Crystal record: Mo2CoNiGe2 (Pmc21)

Mo2CoNiGe2 was derived from NbCoGe (Pnma) by replacing Nb by Mo, then replacing 50% of the Co by Ni in an ordered pattern.

Method
r2SCAN: meta-GGA DFT (VASP), gave the structure
PBEsol: plane-wave DFT (VASP), relaxed for itself
PET-OMat-S: machine-learned potential, relaxed for itself

Computing times, on virtual CPUs of a shared Intel Xeon server
Method | k-points | One run
r2SCAN (VASP) | 5×8×5 | not given
r2SCAN (GPAW) | 5×8×5 | 6.1 min on 8 CPUs
PBEsol (VASP) | 5×8×5 | not given
OFR2 (VASP) | 5×8×5 | not given
PET-OMat-S | n/a | under 1 s on 1 CPU
One run is the wall time to compute the 12-atom cell from scratch, at fixed geometry with those k-points, plus any analysis of its bands, orbitals and charges, which differs between methods.

The properties listed below are for a state with no moment on Co or Ni. The density of states is a broadened average over interpolated bands, and can be 20% or more from the value at the Fermi level itself.

Structure
data_Mo2CoNiGe2
_symmetry_space_group_name_H-M 'Pmc21'
_symmetry_Int_Tables_number 26
_cell_length_a 3.629
_cell_length_b 7.146
_cell_length_c 6.174
_cell_angle_alpha 90
_cell_angle_beta 90
_cell_angle_gamma 90
loop_
_atom_site_label
_atom_site_fract_x
_atom_site_fract_y
_atom_site_fract_z
Ni1 0.5 0.1848 0.8446
Co1 0 0.3159 0.158
Ge1 0.5 0.122 0.2143
Ge2 0 0.6219 0.2861
Mo1 0.5 0.4087 0.4746
Mo2 0 0.0919 0.5223

Stability
At 0 K, PET-OMat-S finds no imaginary vibration in a supercell of 48 atoms. Its r2SCAN energy of mixing from MoCoGe and MoNiGe in the Pnma structure is +10 meV/atom.

Properties
Property | Method and value
Formation energy (eV/atom) | r2SCAN gives −0.122, PBEsol gives −0.229, PET-OMat-S gives −0.169
Volume per atom (Å³) | r2SCAN gives 13.34, PBEsol gives 13.12, PET-OMat-S gives 13.54
Bulk modulus (GPa) | PET-OMat-S gives 208
Density of states within 0.4 eV of E_F (states/eV per atom) | r2SCAN gives 0.75, PBEsol gives 0.89

It has no band gap in r2SCAN, and the states at the Fermi level are mainly Mo d and Co d.